Computed properties of Ti2MoRu (P2/m)

Ti2MoRu was modelled from Ti2MoFe (P2/m; itself made from NbRe by substitution) by replacing Fe by Ru.

We optimised the atoms and lattice with plane-wave PBE in GPAW, keeping the symmetry. For comparison we relaxed it with PBEsol (VASP).

Computing times, on virtual CPUs of a shared server
Method | k-points | One run
PBE (GPAW) | 15×10×8 | 1.9 min on 8 CPUs
PBEsol (VASP) | 15×10×8 | not given
r2SCAN (VASP) | 15×10×8 | not given
One run is the wall time to compute the 4-atom cell from scratch, at fixed geometry with those k-points, plus any analysis of its bands, orbitals and charges, which differs between methods.

The density of states is a broadened average over interpolated bands, and can be 20% or more from the value at the Fermi level itself. The Fermi velocity is from interpolated bands, which at times puts it 10 to 20% too low.

Method | Formation energy (eV/atom) | Volume per atom (Å³) | Density of states at E_F (states/eV per atom) | Mean Fermi velocity (10⁵ m/s)
PBE | −0.250 | 15.32 | 1.10 | 3.5
PBEsol | −0.270 | 14.78 | 1.04 | 3.7

It has no band gap in PBE. The machine-learned potential SevenNet-0 has no result, as it relaxes the parent to another structure.

The crystal is monoclinic (P2/m). Its primitive cell in extended XYZ format, in Å:
4
Lattice="-0.3961 0 -2.8094 0 4.1908 0 5.2055 0 0.0022" pbc="T T T"
Ti 3.627 0 -2.106
Ti 1.183 0 -0.701
Ru -0.198 2.095 -1.405
Mo 2.603 2.095 0.001